Relaxed structures: Ti4NbC2N3

In Ti4NbC2N3, every Nb atom was replaced by V, Mo, Ta or W. Each began in the structure of Ti4NbC2N3, and the atoms and the lattice relaxed within its symmetry.

Ti4NbC2N3 (R3m), relaxed in LDA (SIESTA):
{"group": "R3m", "cell": {"a": 3.01, "c": 36.856}, "sites": [["C", "3a", 0, 0, 0.0981], ["C", "3a", 0, 0, 0.4986], ["N", "3a", 0, 0, 0.3009], ["N", "3a", 0, 0, 0.6989], ["N", "3a", 0, 0, 0.9033], ["Nb", "3a", 0, 0, 0.2], ["Ti", "3a", 0, 0, 0.3993], ["Ti", "3a", 0, 0, 0.6023], ["Ti", "3a", 0, 0, 0.7988], ["Ti", "3a", 0, 0, 0.9997]]}

Ti4VC2N3 (R3m), relaxed in PBEsol (VASP):
{"group": "R3m", "cell": {"a": 2.978, "c": 36.452}, "sites": [["C", "3a", 0, 0, 0.0999], ["C", "3a", 0, 0, 0.5025], ["N", "3a", 0, 0, 0.2991], ["N", "3a", 0, 0, 0.699], ["N", "3a", 0, 0, 0.8999], ["Ti", "3a", 0, 0, 0.4001], ["Ti", "3a", 0, 0, 0.5992], ["Ti", "3a", 0, 0, 0.8014], ["Ti", "3a", 0, 0, 0.9989], ["V", "3a", 0, 0, 0.2]]}

Ti4VC2N3 (R3m), relaxed in LDA (SIESTA):
{"group": "R3m", "cell": {"a": 2.962, "c": 36.252}, "sites": [["C", "3a", 0, 0, 0.0999], ["C", "3a", 0, 0, 0.5025], ["N", "3a", 0, 0, 0.2991], ["N", "3a", 0, 0, 0.699], ["N", "3a", 0, 0, 0.8998], ["Ti", "3a", 0, 0, 0.4001], ["Ti", "3a", 0, 0, 0.5992], ["Ti", "3a", 0, 0, 0.8014], ["Ti", "3a", 0, 0, 0.9989], ["V", "3a", 0, 0, 0.2001]]}

Ti4MoC2N3 (R3m), unstable to distortion according to a learned potential, relaxed in PBEsol (VASP):
{"group": "R3m", "cell": {"a": 3.002, "c": 37.003}, "sites": [["C", "3a", 0, 0, 0.5002], ["C", "3a", 0, 0, 0.9012], ["Mo", "3a", 0, 0, 0.8005], ["N", "3a", 0, 0, 0.0967], ["N", "3a", 0, 0, 0.301], ["N", "3a", 0, 0, 0.6997], ["Ti", "3a", 0, 0, 0.0004], ["Ti", "3a", 0, 0, 0.2006], ["Ti", "3a", 0, 0, 0.3989], ["Ti", "3a", 0, 0, 0.6008]]}

Ti4MoC2N3 (R3m), unstable to distortion according to a learned potential, relaxed in LDA (SIESTA):
{"group": "R3m", "cell": {"a": 2.986, "c": 36.814}, "sites": [["C", "3a", 0, 0, 0.0988], ["C", "3a", 0, 0, 0.4997], ["Mo", "3a", 0, 0, 0.1995], ["N", "3a", 0, 0, 0.3004], ["N", "3a", 0, 0, 0.699], ["N", "3a", 0, 0, 0.9034], ["Ti", "3a", 0, 0, 0.3991], ["Ti", "3a", 0, 0, 0.6013], ["Ti", "3a", 0, 0, 0.7993], ["Ti", "3a", 0, 0, 0.9996]]}

Ti4TaC2N3 (R3m), relaxed in PBEsol (VASP):
{"group": "R3m", "cell": {"a": 3.03, "c": 36.983}, "sites": [["C", "3a", 0, 0, 0.0982], ["C", "3a", 0, 0, 0.4992], ["N", "3a", 0, 0, 0.3009], ["N", "3a", 0, 0, 0.6989], ["N", "3a", 0, 0, 0.9024], ["Ta", "3a", 0, 0, 0.1998], ["Ti", "3a", 0, 0, 0.3995], ["Ti", "3a", 0, 0, 0.6026], ["Ti", "3a", 0, 0, 0.7989], ["Ti", "3a", 0, 0, 0.9996]]}

Ti4TaC2N3 (R3m), relaxed in LDA (SIESTA):
{"group": "R3m", "cell": {"a": 3.011, "c": 36.761}, "sites": [["C", "3a", 0, 0, 0.0983], ["C", "3a", 0, 0, 0.4993], ["N", "3a", 0, 0, 0.3009], ["N", "3a", 0, 0, 0.6989], ["N", "3a", 0, 0, 0.9023], ["Ta", "3a", 0, 0, 0.1999], ["Ti", "3a", 0, 0, 0.3995], ["Ti", "3a", 0, 0, 0.6025], ["Ti", "3a", 0, 0, 0.7989], ["Ti", "3a", 0, 0, 0.9996]]}

Ti4WC2N3 (R3m), unstable to distortion according to a learned potential, relaxed in PBEsol (VASP):
{"group": "R3m", "cell": {"a": 3.007, "c": 36.971}, "sites": [["C", "3a", 0, 0, 0.5001], ["C", "3a", 0, 0, 0.9012], ["N", "3a", 0, 0, 0.0976], ["N", "3a", 0, 0, 0.301], ["N", "3a", 0, 0, 0.6997], ["Ti", "3a", 0, 0, 0.0004], ["Ti", "3a", 0, 0, 0.2007], ["Ti", "3a", 0, 0, 0.3983], ["Ti", "3a", 0, 0, 0.6007], ["W", "3a", 0, 0, 0.8004]]}

Ti4WC2N3 (R3m), unstable to distortion according to a learned potential, relaxed in LDA (SIESTA):
{"group": "R3m", "cell": {"a": 2.99, "c": 36.771}, "sites": [["C", "3a", 0, 0, 0.0988], ["C", "3a", 0, 0, 0.4999], ["N", "3a", 0, 0, 0.3004], ["N", "3a", 0, 0, 0.699], ["N", "3a", 0, 0, 0.9025], ["Ti", "3a", 0, 0, 0.3992], ["Ti", "3a", 0, 0, 0.6018], ["Ti", "3a", 0, 0, 0.7992], ["Ti", "3a", 0, 0, 0.9996], ["W", "3a", 0, 0, 0.1997]]}
